Relaxed structures: PBr5

One point defect at a time was put into PBr5: P vacancy; Br vacancy (site 1 of 4); O interstitial. The perfect cell has 48 atoms. Its lattice was held, and the atoms relaxed.

A neutral P vacancy in PBr5 (Pbcm), 48-atom cell, spin-polarized, relaxed in PBEsol:
47
Lattice="-5.8699 0 -8.4023 5.8699 0 -8.4023 0 -17.6312 0" pbc="T T T"
Br 1.113 -13.179 -14.681
P -0.096 -11.344 -14.651
Br 1.257 -9.638 -14.672
Br -1.233 -4.278 -14.503
P -0.097 -2.416 -14.525
Br -1.452 -0.696 -14.526
Br -1.356 -11.247 -12.835
Br 1.256 -2.321 -12.795
Br 1.85 -6.429 -12.66
Br -1.309 -15.335 -12.298
Br 1.294 -16.973 -10.503
P -0.035 -15.239 -10.503
Br 1.183 -13.411 -10.503
Br -3.078 -10.996 -10.503
Br 2.896 -10.88 -10.503
Br 0.558 -5.781 -10.503
Br -1.431 -3.977 -10.503
Br -3.199 -1.985 -10.503
Br 3.08 -2.038 -10.503
Br -1.309 -15.335 -8.708
Br 4.488 -15.34 -8.699
Br -4.632 -6.604 -8.738
Br 1.85 -6.429 -8.345
Br -1.356 -11.247 -8.17
Br 1.256 -2.321 -8.211
Br 4.539 -11.243 -8.07
Br -4.805 -2.338 -7.98
Br -1.233 -4.278 -6.502
P -0.097 -2.416 -6.481
Br -1.452 -0.696 -6.48
Br -3.074 -15.709 -6.376
P -0.096 -11.344 -6.355
Br -2.705 -7.055 -6.385
Br 1.113 -13.179 -6.325
Br 1.257 -9.638 -6.333
Br 2.796 -15.709 -6.227
Br 3.165 -7.055 -6.218
Br 1.065 -2.338 -4.623
Br -1.331 -11.243 -4.534
Br -1.381 -15.34 -3.905
Br 1.238 -6.604 -3.865
Br 1.181 -17.034 -2.101
P -0.119 -15.245 -2.101
Br 1.135 -13.419 -2.101
Br -1.353 -8.256 -2.101
P -0.05 -6.507 -2.101
Br -1.215 -4.65 -2.101

A neutral Br vacancy (site 1 of 4) in PBr5 (Pbcm), 48-atom cell, spin-polarized, relaxed in PBEsol:
47
Lattice="-5.8699 0 -8.4023 5.8699 0 -8.4023 0 -17.6312 0" pbc="T T T"
Br 1.308 -13.021 -14.752
P 0.069 -11.209 -14.74
Br 1.362 -9.446 -14.722
Br -1.31 -4.245 -14.728
P -0.071 -2.431 -14.728
Br -1.352 -0.659 -14.711
Br -1.172 -11.175 -12.92
Br 1.181 -2.37 -12.92
Br -1.081 -15.175 -12.312
Br 1.162 -6.485 -12.309
Br 1.435 -16.954 -10.503
P 0.203 -15.125 -10.503
Br -2.898 -10.933 -10.503
Br 2.977 -10.844 -10.503
Br -1.394 -8.195 -10.503
P -0.099 -6.431 -10.503
Br -1.322 -4.608 -10.503
Br 2.886 -2.056 -10.503
Br -2.933 -2.023 -10.503
Br 4.682 -15.299 -8.695
Br -1.081 -15.175 -8.694
Br -4.741 -6.473 -8.709
Br 1.162 -6.485 -8.697
Br -1.172 -11.175 -8.086
Br 4.671 -11.141 -8.148
Br -4.672 -2.352 -8.124
Br 1.181 -2.37 -8.086
Br -2.895 -15.599 -6.364
Br 1.308 -13.021 -6.254
P 0.069 -11.209 -6.266
Br 1.362 -9.446 -6.284
Br -2.982 -6.742 -6.293
Br 2.888 -6.742 -6.31
Br -1.31 -4.245 -6.277
P -0.071 -2.431 -6.278
Br -1.352 -0.659 -6.295
Br 2.975 -15.599 -6.24
Br -1.199 -11.141 -4.455
Br 1.198 -2.352 -4.479
Br -1.188 -15.299 -3.909
Br 1.129 -6.473 -3.895
Br 1.362 -16.993 -2.101
P 0.067 -15.23 -2.101
Br 1.294 -13.408 -2.101
Br -1.421 -8.236 -2.101
P -0.147 -6.442 -2.101
Br -1.375 -4.613 -2.101

A neutral O interstitial in PBr5 (Pbcm), 48-atom cell, relaxed in PBEsol:
49
Lattice="-5.8699 0 -8.4023 5.8699 0 -8.4023 0 -17.6312 0" pbc="T T T"
Br -1.257 -4.267 -14.75
Br -1.371 -0.698 -14.762
P -0.047 -2.435 -14.743
Br 1.338 -13.022 -14.628
P 0.157 -11.165 -14.609
Br 1.442 -9.392 -14.631
Br 1.199 -2.322 -12.932
Br -1.163 -11.112 -12.842
Br -1.403 -15.409 -12.347
Br 1.154 -6.439 -12.325
O 2.428 -9.409 -10.616
Br 4.17 -7.95 -10.572
Br 1.226 -17.067 -10.53
P -0.153 -15.357 -10.532
Br 1.018 -13.491 -10.539
Br 2.972 -11.083 -10.529
Br -2.966 -10.904 -10.521
Br -1.413 -8.12 -10.519
P -0.101 -6.377 -10.521
Br -1.321 -4.552 -10.518
Br -2.929 -1.956 -10.528
Br 2.91 -1.872 -10.528
Br -4.733 -6.447 -8.755
Br -1.4 -15.401 -8.714
Br 4.574 -15.323 -8.726
Br 1.166 -6.445 -8.725
Br -1.164 -11.122 -8.205
Br -4.643 -2.336 -8.134
Br 1.197 -2.315 -8.123
Br 4.78 -11.143 -8.018
Br 2.799 -15.672 -6.38
Br 1.345 -13.038 -6.435
P 0.158 -11.185 -6.439
Br 1.44 -9.407 -6.411
Br 2.946 -6.777 -6.386
Br -3.064 -15.65 -6.277
Br -2.947 -6.751 -6.274
Br -1.265 -4.254 -6.307
P -0.05 -2.424 -6.313
Br -1.37 -0.684 -6.295
Br -1.082 -11.186 -4.624
Br 1.224 -2.329 -4.52
Br -1.293 -15.316 -3.925
Br 1.156 -6.435 -3.914
Br 1.277 -17.018 -2.124
P -0.021 -15.256 -2.123
Br 1.214 -13.435 -2.119
P -0.149 -6.348 -2.14
Br -1.209 -4.419 -2.134
